Relaxed structures: Pt3Ag

In Pt3Ag, one Ag atom in 8 was replaced by Ca, Zr or Ir. All runs used one cell of 32 atoms, in which the atoms and the lattice relaxed.

Ca substituting for Ag in Pt3Ag (Pm-3m), 1 in 8, relaxed in r2SCAN:
{"group": "Pm-3m", "cell": {"a": 7.961}, "sites": [["Ag", "1b", 0.5, 0.5, 0.5], ["Ag", "3c", 0, 0.5, 0.5], ["Ag", "3d", 0, 0, 0.5], ["Ca", "1a", 0, 0, 0], ["Pt", "12i", 0, 0.2522, 0.2522], ["Pt", "12j", 0.2504, 0.2504, 0.5]]}

Ca substituting for Ag in Pt3Ag (Pm-3m), 1 in 8, relaxed in PBEsol:
{"group": "Pm-3m", "cell": {"a": 7.902}, "sites": [["Ag", "1b", 0.5, 0.5, 0.5], ["Ag", "3c", 0, 0.5, 0.5], ["Ag", "3d", 0, 0, 0.5], ["Ca", "1a", 0, 0, 0], ["Pt", "12i", 0, 0.252, 0.252], ["Pt", "12j", 0.2503, 0.2503, 0.5]]}

Ca substituting for Ag in Pt3Ag (Pm-3m), 1 in 8, relaxed in r2SCAN+SOC:
{"group": "Pm-3m", "cell": {"a": 7.958}, "sites": [["Ag", "1b", 0.5, 0.5, 0.5], ["Ag", "3c", 0, 0.5, 0.5], ["Ag", "3d", 0, 0, 0.5], ["Ca", "1a", 0, 0, 0], ["Pt", "12i", 0, 0.2523, 0.2523], ["Pt", "12j", 0.2503, 0.2503, 0.5]]}

Ca substituting for Ag in Pt3Ag (Pm-3m), 1 in 8, relaxed in HSE06:
{"group": "Pm-3m", "cell": {"a": 7.947}, "sites": [["Ag", "1b", 0.5, 0.5, 0.5], ["Ag", "3c", 0, 0.5, 0.5], ["Ag", "3d", 0, 0, 0.5], ["Ca", "1a", 0, 0, 0], ["Pt", "12i", 0, 0.2523, 0.2523], ["Pt", "12j", 0.2504, 0.2504, 0.5]]}

Ca substituting for Ag in Pt3Ag (Pm-3m), 1 in 8, relaxed in HISS:
{"group": "Pm-3m", "cell": {"a": 7.929}, "sites": [["Ag", "1b", 0.5, 0.5, 0.5], ["Ag", "3c", 0, 0.5, 0.5], ["Ag", "3d", 0, 0, 0.5], ["Ca", "1a", 0, 0, 0], ["Pt", "12i", 0, 0.2524, 0.2524], ["Pt", "12j", 0.2504, 0.2504, 0.5]]}

Zr substituting for Ag in Pt3Ag (Pm-3m), 1 in 8, relaxed in r2SCAN:
{"group": "Pm-3m", "cell": {"a": 7.952}, "sites": [["Ag", "1b", 0.5, 0.5, 0.5], ["Ag", "3c", 0, 0.5, 0.5], ["Ag", "3d", 0, 0, 0.5], ["Pt", "12i", 0, 0.2494, 0.2494], ["Pt", "12j", 0.2502, 0.2502, 0.5], ["Zr", "1a", 0, 0, 0]]}

Zr substituting for Ag in Pt3Ag (Pm-3m), 1 in 8, relaxed in PBEsol:
{"group": "Pm-3m", "cell": {"a": 7.894}, "sites": [["Ag", "1b", 0.5, 0.5, 0.5], ["Ag", "3c", 0, 0.5, 0.5], ["Ag", "3d", 0, 0, 0.5], ["Pt", "12i", 0, 0.2496, 0.2496], ["Pt", "12j", 0.2501, 0.2501, 0.5], ["Zr", "1a", 0, 0, 0]]}

Zr substituting for Ag in Pt3Ag (Pm-3m), 1 in 8, relaxed in r2SCAN+SOC:
{"group": "Pm-3m", "cell": {"a": 7.948}, "sites": [["Ag", "1b", 0.5, 0.5, 0.5], ["Ag", "3c", 0, 0.5, 0.5], ["Ag", "3d", 0, 0, 0.5], ["Pt", "12i", 0, 0.2495, 0.2495], ["Pt", "12j", 0.2501, 0.2501, 0.5], ["Zr", "1a", 0, 0, 0]]}

Zr substituting for Ag in Pt3Ag (Pm-3m), 1 in 8, relaxed in HSE06:
{"group": "Pm-3m", "cell": {"a": 7.937}, "sites": [["Ag", "1b", 0.5, 0.5, 0.5], ["Ag", "3c", 0, 0.5, 0.5], ["Ag", "3d", 0, 0, 0.5], ["Pt", "12i", 0, 0.249, 0.249], ["Pt", "12j", 0.2501, 0.2501, 0.5], ["Zr", "1a", 0, 0, 0]]}

Zr substituting for Ag in Pt3Ag (Pm-3m), 1 in 8, relaxed in HISS:
{"group": "Pm-3m", "cell": {"a": 7.918}, "sites": [["Ag", "1b", 0.5, 0.5, 0.5], ["Ag", "3c", 0, 0.5, 0.5], ["Ag", "3d", 0, 0, 0.5], ["Pt", "12i", 0, 0.2491, 0.2491], ["Pt", "12j", 0.2502, 0.2502, 0.5], ["Zr", "1a", 0, 0, 0]]}

Ir substituting for Ag in Pt3Ag (Pm-3m), 1 in 8, relaxed in r2SCAN:
{"group": "Pm-3m", "cell": {"a": 7.922}, "sites": [["Ag", "1b", 0.5, 0.5, 0.5], ["Ag", "3c", 0, 0.5, 0.5], ["Ag", "3d", 0, 0, 0.5], ["Ir", "1a", 0, 0, 0], ["Pt", "12i", 0, 0.2469, 0.2469], ["Pt", "12j", 0.2501, 0.2501, 0.5]]}

Ir substituting for Ag in Pt3Ag (Pm-3m), 1 in 8, relaxed in PBEsol:
{"group": "Pm-3m", "cell": {"a": 7.868}, "sites": [["Ag", "1b", 0.5, 0.5, 0.5], ["Ag", "3c", 0, 0.5, 0.5], ["Ag", "3d", 0, 0, 0.5], ["Ir", "1a", 0, 0, 0], ["Pt", "12i", 0, 0.2472, 0.2472], ["Pt", "12j", 0.2501, 0.2501, 0.5]]}

Ir substituting for Ag in Pt3Ag (Pm-3m), 1 in 8, relaxed in r2SCAN+SOC:
{"group": "Pm-3m", "cell": {"a": 7.92}, "sites": [["Ag", "1b", 0.5, 0.5, 0.5], ["Ag", "3c", 0, 0.5, 0.5], ["Ag", "3d", 0, 0, 0.5], ["Ir", "1a", 0, 0, 0], ["Pt", "12i", 0, 0.247, 0.247], ["Pt", "12j", 0.2501, 0.2501, 0.5]]}

Ir substituting for Ag in Pt3Ag (Pm-3m), 1 in 8, relaxed in HSE06:
{"group": "Pm-3m", "cell": {"a": 7.905}, "sites": [["Ag", "1b", 0.5, 0.5, 0.5], ["Ag", "3c", 0, 0.5, 0.5], ["Ag", "3d", 0, 0, 0.5], ["Ir", "1a", 0, 0, 0], ["Pt", "12i", 0, 0.2465, 0.2465], ["Pt", "12j", 0.2502, 0.2502, 0.5]]}

Ir substituting for Ag in Pt3Ag (Pm-3m), 1 in 8, relaxed in HISS:
{"group": "Pm-3m", "cell": {"a": 7.885}, "sites": [["Ag", "1b", 0.5, 0.5, 0.5], ["Ag", "3c", 0, 0.5, 0.5], ["Ag", "3d", 0, 0, 0.5], ["Ir", "1a", 0, 0, 0], ["Pt", "12i", 0, 0.2463, 0.2463], ["Pt", "12j", 0.2505, 0.2505, 0.5]]}
